Relaxed structures: Sc4ZrO

In Sc4ZrO, every O atom was replaced by N, S or Se. Each began in the structure of Sc4ZrO, and the atoms and the lattice relaxed within its symmetry.

Sc4ZrN (C2/c), relaxed in PBEsol (VASP):
{"group": "C2/c", "cell": {"a": 14.315, "b": 5.613, "c": 5.999, "beta": 105.33}, "sites": [["N", "4c", 0.25, 0.25, 0], ["Sc", "8f", 0.1014, 0.1031, 0.94], ["Sc", "8f", 0.2018, 0.4369, 0.6608], ["Zr", "4e", 0, 0.3936, 0.25]]}

Sc4ZrS (C2/c), relaxed in PBEsol (VASP):
{"group": "C2/c", "cell": {"a": 15.026, "b": 5.84, "c": 6.239, "beta": 105.19}, "sites": [["S", "4c", 0.25, 0.25, 0], ["Sc", "8f", 0.0902, 0.0967, 0.9573], ["Sc", "8f", 0.1855, 0.4047, 0.6267], ["Zr", "4e", 0, 0.4153, 0.25]]}

Sc4ZrSe (C2/c), unstable to distortion according to a learned potential, relaxed in PBEsol (VASP):
{"group": "C2/c", "cell": {"a": 15.644, "b": 5.899, "c": 6.198, "beta": 104.56}, "sites": [["Sc", "8f", 0.0862, 0.1054, 0.9642], ["Sc", "8f", 0.1736, 0.3936, 0.6077], ["Se", "4c", 0.25, 0.25, 0], ["Zr", "4e", 0, 0.4249, 0.25]]}
